Crystal record: W2Ta2S3Se5 (P3m1)

W2Ta2S3Se5 was modelled from W2Mo2S3Se5 (P3m1; itself made from WSe2 by substitution) by replacing Mo by Ta.

Method
We optimised the atoms and lattice with plane-wave PBE+D3(BJ) in our DFT code, keeping the symmetry.

Computing times, on virtual CPUs of a shared Intel Xeon (Granite Rapids) server
Method | k-points | One run
PBE+D3(BJ) (our DFT code) | 11×11×1 | 2 min on 1 CPU
r2SCAN+rVV10 (VASP) | 11×11×1 | not given
HSE06 (our DFT code) | 6×6×1 | 4 min on 2 CPUs
One run is the wall time to compute the 12-atom cell from scratch, at fixed geometry with those k-points, plus any analysis of its bands, orbitals and charges, which differs between methods.

The density of states is a broadened average over interpolated bands, and can be 20% or more from the value at the Fermi level itself. The formation energy's elemental references include the S8 molecule.

Structure
The crystal is trigonal (P3m1). Its primitive cell in POSCAR format:
W2Ta2S3Se5
1.0
3.3016 0 0
-1.6508 2.8593 0
0 0 24.9536
S Se Ta W
3 5 2 2
Direct
0.6667 0.3333 0.4348
0.6667 0.3333 0.3126
0 0 0.0618
0 0 0.1935
0.6667 0.3333 0.9448
0 0 0.6913
0.6667 0.3333 0.8106
0 0 0.5532
0.6667 0.3333 0.1236
0.6667 0.3333 0.6223
0 0 0.3737
0 0 0.8777

Properties
Property | PBE+D3(BJ)
Formation energy (eV/atom) | −0.804
Volume per atom (Å³) | 19.63
Density of states within 0.4 eV of E_F (states/eV per atom) | 0.36

It has no band gap in PBE+D3(BJ), and the states at the Fermi level are mainly Ta d.